Relaxed structures: Mg3Y3PdGa2

One point defect at a time was put into Mg3Y3PdGa2: Ga-on-Mg antisite; Pd-on-Ga antisite; Y vacancy. The perfect cell has 27 atoms. Its lattice was held, and the atoms relaxed.

Mg3Y3PdGa2 (P31m), relaxed in r2SCAN:
{"group": "P31m", "cell": {"a": 7.339, "c": 4.296}, "sites": [["Ga", "2b", "1/3", "2/3", 0.4997], ["Mg", "3c", 0, 0.2402, 0.5001], ["Pd", "1a", 0, 0, 0.0002], ["Y", "3c", 0, 0.585, 0.0001]]}

Mg3Y3PdGa2 (P31m), relaxed in PBEsol:
{"group": "P31m", "cell": {"a": 7.275, "c": 4.255}, "sites": [["Ga", "2b", "1/3", "2/3", 0.5003], ["Mg", "3c", 0, 0.759, 0.4999], ["Pd", "1a", 0, 0, 0.9998], ["Y", "3c", 0, 0.4147, 0]]}

A neutral Ga-on-Mg antisite in Mg3Y3PdGa2 (P31m), 27-atom cell, relaxed in r2SCAN:
27
Lattice="7.3393 0 4.2964 -3.6697 6.3561 4.2964 -3.6697 -6.3561 4.2964" pbc="T T T"
Pd -0.041 0.071 0.051
Mg -0.889 -1.503 2.151
Mg 1.746 0.018 2.151
Ga -0.911 1.577 2.151
Pd -0.047 0.081 4.246
Y -2.174 -3.734 4.316
Y 1.513 -2.621 4.294
Y -3.039 0.001 4.269
Y 4.321 0.016 4.316
Y 1.519 2.633 4.269
Y -2.123 3.678 4.288
Ga 0.007 -4.242 6.443
Ga -3.683 -2.133 6.441
Ga 3.671 -2.127 6.443
Mg -0.868 -1.528 6.417
Mg 1.757 -0.012 6.417
Ga 3.689 2.123 6.441
Mg -0.877 1.519 6.491
Ga -3.663 2.105 6.451
Ga 0.008 4.225 6.451
Y 1.553 -2.69 8.602
Y -3.048 -0.03 8.601
Pd 0.019 -0.033 8.591
Y 1.55 2.625 8.601
Mg -0.878 1.52 10.69
Mg -0.862 -1.525 10.766
Mg 1.752 -0.016 10.766

A neutral Ga-on-Mg antisite in Mg3Y3PdGa2 (P31m), 27-atom cell, relaxed in PBEsol:
27
Lattice="7.2753 0 4.2549 -3.6377 6.3006 4.2549 -3.6377 -6.3006 4.2549" pbc="T T T"
Pd -0.043 0.075 0.051
Mg -0.885 -1.496 2.13
Mg 1.738 0.019 2.13
Ga -0.904 1.566 2.132
Y -3.012 0 4.228
Pd -0.049 0.085 4.205
Y 1.506 2.609 4.228
Y -2.105 3.646 4.248
Y -2.158 -3.703 4.275
Y 1.498 -2.595 4.251
Y 4.286 0.017 4.275
Ga 0.007 -4.204 6.378
Ga -3.651 -2.119 6.38
Ga 3.638 -2.108 6.378
Mg -0.863 -1.518 6.353
Mg 1.747 -0.011 6.353
Mg -0.873 1.512 6.426
Ga -3.634 2.089 6.391
Ga 3.66 2.102 6.38
Ga 0.008 4.192 6.391
Y 1.539 -2.666 8.518
Y -3.017 -0.03 8.516
Pd 0.02 -0.034 8.508
Y 1.535 2.598 8.516
Mg -0.872 1.511 10.588
Mg -0.856 -1.517 10.664
Mg 1.742 -0.017 10.664

A neutral Pd-on-Ga antisite in Mg3Y3PdGa2 (P31m), 27-atom cell, relaxed in r2SCAN:
{"group": "R3", "cell": {"a": 12.712, "c": 12.889}, "sites": [["Ga", "3a", 0, 0, 0.169], ["Ga", "3a", 0, 0, 0.8311], ["Ga", "9b", 0.003, 0.6693, 0.8331], ["Mg", "9b", 0.1589, 0.4116, 0.1666], ["Mg", "9b", 0.1607, 0.4158, 0.4993], ["Mg", "9b", 0.161, 0.4136, 0.8342], ["Pd", "3a", 0, 0, 0.5001], ["Pd", "9b", 0.0002, 0.3341, 0.3333], ["Y", "9b", 0.0563, 0.8618, 0], ["Y", "9b", 0.0576, 0.8617, 0.3369], ["Y", "9b", 0.058, 0.8617, 0.6633]]}

A neutral Pd-on-Ga antisite in Mg3Y3PdGa2 (P31m), 27-atom cell, relaxed in PBEsol:
{"group": "R3", "cell": {"a": 12.601, "c": 12.765}, "sites": [["Ga", "3a", 0, 0, 0.1685], ["Ga", "3a", 0, 0, 0.8318], ["Ga", "9b", 0.0033, 0.6696, 0.833], ["Mg", "9b", 0.1598, 0.412, 0.1666], ["Mg", "9b", 0.1612, 0.4138, 0.8341], ["Mg", "9b", 0.1613, 0.4161, 0.4993], ["Pd", "3a", 0, 0, 0.5002], ["Pd", "9b", 0.0003, 0.3341, 0.3333], ["Y", "9b", 0.0565, 0.862, 0.0001], ["Y", "9b", 0.0579, 0.8625, 0.3372], ["Y", "9b", 0.0581, 0.8625, 0.6628]]}

A neutral Y vacancy in Mg3Y3PdGa2 (P31m), 27-atom cell, relaxed in r2SCAN:
26
Lattice="7.3393 0 4.2964 -3.6697 6.3561 4.2964 -3.6697 -6.3561 4.2964" pbc="T T T"
Mg -0.913 1.581 2.008
Mg -0.854 -1.503 2.132
Mg 1.729 -0.012 2.132
Y -2.1 -3.69 4.291
Y 1.529 -2.649 4.301
Pd 0.03 -0.051 4.332
Y -2.93 0.014 4.298
Y 4.245 -0.027 4.291
Y 1.453 2.544 4.298
Y -2.14 3.706 4.269
Ga -0.031 -4.269 6.445
Ga 3.713 -2.108 6.445
Mg -0.882 1.528 6.425
Ga -3.66 2.121 6.413
Ga -0.006 4.23 6.413
Ga -3.601 -2.108 6.474
Ga 3.626 2.065 6.474
Mg 2.739 -4.744 6.593
Mg -0.814 -1.557 6.558
Mg 1.755 -0.074 6.558
Y -3.08 0.027 8.59
Pd -0.119 0.207 8.63
Y 1.516 2.681 8.59
Mg -0.851 -1.541 10.659
Mg 1.76 -0.034 10.659
Pd 0.034 -0.059 12.839

A neutral Y vacancy in Mg3Y3PdGa2 (P31m), 27-atom cell, relaxed in PBEsol:
26
Lattice="7.2753 0 4.2549 -3.6377 6.3006 4.2549 -3.6377 -6.3006 4.2549" pbc="T T T"
Mg -0.905 1.568 1.976
Mg -0.844 -1.498 2.117
Mg 1.72 -0.018 2.117
Y -2.125 3.68 4.218
Y -2.068 -3.665 4.254
Y 1.521 -2.635 4.266
Pd 0.031 -0.054 4.293
Y -2.895 0.022 4.253
Y 4.208 -0.041 4.254
Y 1.428 2.518 4.253
Ga -3.629 2.105 6.346
Ga -0.008 4.196 6.346
Ga -0.03 -4.235 6.403
Ga -3.572 -2.09 6.395
Ga 3.682 -2.091 6.403
Mg -0.881 1.526 6.354
Ga 3.595 2.048 6.395
Mg -0.804 -1.545 6.509
Mg 1.74 -0.076 6.509
Mg 2.711 -4.695 6.551
Y -3.057 0.032 8.505
Pd -0.133 0.23 8.549
Y 1.5 2.663 8.505
Mg -0.845 -1.532 10.537
Mg 1.75 -0.034 10.537
Pd 0.041 -0.072 12.713
